Relaxed structures: CuRhF6

One point defect at a time was put into CuRhF6: Rh-on-Cu antisite; H interstitial. The perfect cell has 32 atoms. Its lattice was held, and the atoms relaxed.

CuRhF6 (R-3), spin-polarized, relaxed in AM05 (SIESTA):
{"group": "R-3", "cell": {"a": 4.847, "c": 13.634}, "sites": [["Cu", "3a", 0, 0, 0], ["F", "18f", 0, 0.6761, 0.5814], ["Rh", "3b", 0, 0, 0.5]]}

A neutral Rh-on-Cu antisite in CuRhF6 (R-3), 32-atom cell, spin-polarized, relaxed in r2SCAN (VASP):
{"group": "R-3", "cell": {"a": 9.693, "c": 13.499}, "sites": [["Cu", "9e", 0, 0.5, 0], ["F", "18f", 0.0004, 0.8279, 0.2495], ["F", "18f", 0.0021, 0.1674, 0.0847], ["F", "18f", 0.0021, 0.6728, 0.7483], ["F", "18f", 0.0069, 0.1674, 0.4173], ["Rh", "3a", 0, 0, 0], ["Rh", "3b", 0, 0, 0.5], ["Rh", "9d", 0, 0.5, 0.5]]}

A neutral Rh-on-Cu antisite in CuRhF6 (R-3), 32-atom cell, spin-polarized, relaxed in PBEsol (Quantum ESPRESSO):
{"group": "R-3", "cell": {"a": 9.794, "c": 13.546}, "sites": [["Cu", "9e", 0, 0.5, 0], ["F", "18f", 0.0013, 0.1759, 0.7516], ["F", "18f", 0.0028, 0.8371, 0.9155], ["F", "18f", 0.0032, 0.6761, 0.7496], ["F", "18f", 0.0075, 0.1648, 0.4183], ["Rh", "3a", 0, 0, 0], ["Rh", "3b", 0, 0, 0.5], ["Rh", "9d", 0, 0.5, 0.5]]}

A neutral Rh-on-Cu antisite in CuRhF6 (R-3), 32-atom cell, spin-polarized, relaxed in AM05 (SIESTA):
{"group": "R-3", "cell": {"a": 9.695, "c": 13.634}, "sites": [["Cu", "9e", 0, 0.5, 0], ["F", "18f", 0.0002, 0.3377, 0.5825], ["F", "18f", 0.0008, 0.1674, 0.0839], ["F", "18f", 0.0008, 0.8384, 0.5813], ["F", "18f", 0.0038, 0.1712, 0.7521], ["Rh", "3a", 0, 0, 0], ["Rh", "3b", 0, 0, 0.5], ["Rh", "9d", 0, 0.5, 0.5]]}

A neutral H interstitial in CuRhF6 (R-3), 32-atom cell, spin-polarized, relaxed in r2SCAN (VASP):
{"group": "P-1", "cell": {"a": 7.181, "b": 7.181, "c": 7.181, "alpha": 84.9, "beta": 84.9, "gamma": 84.9}, "sites": [["Cu", "2i", 0.2502, 0.9965, 0.2497], ["Cu", "2i", 0.2669, 0.5007, 0.7386], ["F", "2i", 0.0006, 0.0818, 0.6757], ["F", "2i", 0.0035, 0.569, 0.1375], ["F", "2i", 0.1663, 0.571, 0.4969], ["F", "2i", 0.1668, 0.2478, 0.3209], ["F", "2i", 0.1733, 0.0745, 0.9999], ["F", "2i", 0.1811, 0.7439, 0.8214], ["F", "2i", 0.3259, 0.2509, 0.6701], ["F", "2i", 0.3274, 0.9219, 0.4988], ["F", "2i", 0.3305, 0.745, 0.1736], ["F", "2i", 0.3345, 0.4203, 0.9959], ["F", "2i", 0.4846, 0.4131, 0.3463], ["F", "2i", 0.4992, 0.0777, 0.1744], ["H", "1c", 0, 0.5, 0], ["Rh", "2i", 0.2512, 0.9992, 0.749], ["Rh", "2i", 0.2521, 0.4949, 0.2473]]}

A neutral H interstitial in CuRhF6 (R-3), 32-atom cell, spin-polarized, relaxed in PBEsol (Quantum ESPRESSO):
{"group": "P-1", "cell": {"a": 7.236, "b": 7.236, "c": 7.236, "alpha": 85.18, "beta": 85.18, "gamma": 85.18}, "sites": [["Cu", "2i", 0.2505, 0.9961, 0.2496], ["Cu", "2i", 0.2679, 0.5007, 0.7375], ["F", "2i", 0.0035, 0.0785, 0.6777], ["F", "2i", 0.0052, 0.5656, 0.1393], ["F", "2i", 0.1676, 0.2509, 0.3156], ["F", "2i", 0.169, 0.5669, 0.4934], ["F", "2i", 0.1756, 0.0706, 0.9964], ["F", "2i", 0.1833, 0.7476, 0.8184], ["F", "2i", 0.3226, 0.2473, 0.6709], ["F", "2i", 0.3255, 0.9245, 0.5016], ["F", "2i", 0.3283, 0.7415, 0.1753], ["F", "2i", 0.3312, 0.4219, 0.9972], ["F", "2i", 0.4837, 0.4155, 0.3422], ["F", "2i", 0.4981, 0.9247, 0.8227], ["H", "1c", 0, 0.5, 0], ["Rh", "2i", 0.2512, 0.9991, 0.7486], ["Rh", "2i", 0.2523, 0.4945, 0.246]]}

A neutral H interstitial in CuRhF6 (R-3), 32-atom cell, spin-polarized, relaxed in AM05 (SIESTA):
{"group": "P-1", "cell": {"a": 7.21, "b": 7.21, "c": 7.21, "alpha": 84.49, "beta": 84.49, "gamma": 84.49}, "sites": [["Cu", "2i", 0.2507, 0.9961, 0.2503], ["Cu", "2i", 0.2697, 0.5017, 0.7366], ["F", "2i", 0.0045, 0.5705, 0.1374], ["F", "2i", 0.0065, 0.0843, 0.6707], ["F", "2i", 0.1614, 0.2537, 0.3228], ["F", "2i", 0.1646, 0.5749, 0.491], ["F", "2i", 0.1696, 0.0777, 0.994], ["F", "2i", 0.1756, 0.7512, 0.8254], ["F", "2i", 0.3306, 0.9171, 0.5056], ["F", "2i", 0.3307, 0.2432, 0.6658], ["F", "2i", 0.3333, 0.4139, 0.0011], ["F", "2i", 0.3339, 0.7386, 0.1697], ["F", "2i", 0.4816, 0.4103, 0.3467], ["F", "2i", 0.4949, 0.9192, 0.8301], ["H", "1c", 0, 0.5, 0], ["Rh", "2i", 0.2509, 0.9991, 0.7494], ["Rh", "2i", 0.2515, 0.4945, 0.2467]]}
